Relaxed structures: TiAu4

A uniaxial stress strained TiAu4 along [100]. Positive strain is tensile. The atoms and the rest of the lattice relaxed, so that the only stress is the imposed one.

TiAu4 (I4/m), relaxed in r2SCAN-L (VASP):
{"group": "I4/m", "cell": {"a": 6.581, "c": 4.012}, "sites": [["Au", "8h", 0.1052, 0.7072, 0.5], ["Ti", "2a", 0, 0, 0]]}

TiAu4 (I4/m), -1.5% uniaxial strain along [100], relaxed in r2SCAN (our DFT code):
{"group": "C2/m", "cell": {"a": 9.182, "b": 4.011, "c": 6.437, "beta": 134.48}, "sites": [["Au", "4i", 0.1056, 0.5, 0.8113], ["Au", "4i", 0.2072, 0, 0.6014], ["Ti", "2a", 0, 0, 0]]}

TiAu4 (I4/m), -1.5% uniaxial strain along [100], relaxed in PBEsol (our DFT code):
{"group": "C2/m", "cell": {"a": 9.083, "b": 3.989, "c": 6.375, "beta": 134.48}, "sites": [["Au", "4i", 0.1054, 0.5, 0.8105], ["Au", "4i", 0.2062, 0, 0.6006], ["Ti", "2a", 0, 0, 0]]}

TiAu4 (I4/m), -1.5% uniaxial strain along [100], relaxed in r2SCAN-L (VASP):
{"group": "C2/m", "cell": {"a": 9.245, "b": 4.052, "c": 6.483, "beta": 134.47}, "sites": [["Au", "4i", 0.1054, 0.5, 0.8116], ["Au", "4i", 0.2073, 0, 0.6017], ["Ti", "2a", 0, 0, 0]]}

TiAu4 (I4/m), -0.75% uniaxial strain along [100], relaxed in r2SCAN (our DFT code):
{"group": "C2/m", "cell": {"a": 9.211, "b": 3.991, "c": 6.486, "beta": 134.75}, "sites": [["Au", "4i", 0.1055, 0.5, 0.3992], ["Au", "4i", 0.207, 0, 0.8127], ["Ti", "2a", 0, 0, 0]]}

TiAu4 (I4/m), -0.75% uniaxial strain along [100], relaxed in PBEsol (our DFT code):
{"group": "C2/m", "cell": {"a": 9.121, "b": 3.965, "c": 6.423, "beta": 134.74}, "sites": [["Au", "4i", 0.1054, 0.5, 0.8109], ["Au", "4i", 0.2061, 0, 0.6007], ["Ti", "2a", 0, 0, 0]]}

TiAu4 (I4/m), -0.75% uniaxial strain along [100], relaxed in r2SCAN-L (VASP):
{"group": "C2/m", "cell": {"a": 9.277, "b": 4.032, "c": 6.533, "beta": 134.76}, "sites": [["Au", "4i", 0.1053, 0.5, 0.812], ["Au", "4i", 0.2073, 0, 0.6019], ["Ti", "2a", 0, 0, 0]]}

TiAu4 (I4/m), -0.75% uniaxial strain along [100], relaxed in HSE06 (our DFT code):
{"group": "C2/m", "cell": {"a": 9.232, "b": 3.956, "c": 6.506, "beta": 134.78}, "sites": [["Au", "4i", 0.1052, 0.5, 0.3982], ["Au", "4i", 0.2075, 0, 0.8128], ["Ti", "2a", 0, 0, 0]]}

TiAu4 (I4/m), +0.75% uniaxial strain along [100], relaxed in r2SCAN (our DFT code):
{"group": "C2/m", "cell": {"a": 9.266, "b": 3.951, "c": 6.527, "beta": 134.72}, "sites": [["Au", "4i", 0.1052, 0.5, 0.3984], ["Au", "4i", 0.2074, 0, 0.8127], ["Ti", "2a", 0, 0, 0]]}

TiAu4 (I4/m), +0.75% uniaxial strain along [100], relaxed in PBEsol (our DFT code):
{"group": "C2/m", "cell": {"a": 9.18, "b": 3.926, "c": 6.465, "beta": 134.74}, "sites": [["Au", "4i", 0.1051, 0.5, 0.3992], ["Au", "4i", 0.2065, 0, 0.8116], ["Ti", "2a", 0, 0, 0]]}

TiAu4 (I4/m), +0.75% uniaxial strain along [100], relaxed in r2SCAN-L (VASP):
{"group": "C2/m", "cell": {"a": 9.336, "b": 3.989, "c": 6.576, "beta": 134.74}, "sites": [["Au", "4i", 0.1048, 0.5, 0.3977], ["Au", "4i", 0.2078, 0, 0.8128], ["Ti", "2a", 0, 0, 0]]}

TiAu4 (I4/m), +0.75% uniaxial strain along [100], relaxed in HSE06 (our DFT code):
{"group": "C2/m", "cell": {"a": 9.294, "b": 3.911, "c": 6.55, "beta": 134.71}, "sites": [["Au", "4i", 0.1047, 0.5, 0.3973], ["Au", "4i", 0.208, 0, 0.813], ["Ti", "2a", 0, 0, 0]]}

TiAu4 (I4/m), +1.5% uniaxial strain along [100], relaxed in r2SCAN-L (VASP):
{"group": "C2/m", "cell": {"a": 9.362, "b": 3.967, "c": 6.574, "beta": 134.47}, "sites": [["Au", "4i", 0.1045, 0.5, 0.3973], ["Au", "4i", 0.2083, 0, 0.8131], ["Ti", "2a", 0, 0, 0]]}

TiAu4 (I4/m), +1.5% uniaxial strain along [100], other dimensions held, relaxed in r2SCAN-L (VASP):
{"group": "C2/m", "cell": {"a": 9.379, "b": 4.01, "c": 6.582, "beta": 134.57}, "sites": [["Au", "4i", 0.105, 0.5, 0.8122], ["Au", "4i", 0.2084, 0, 0.6033], ["Ti", "2a", 0, 0, 0]]}
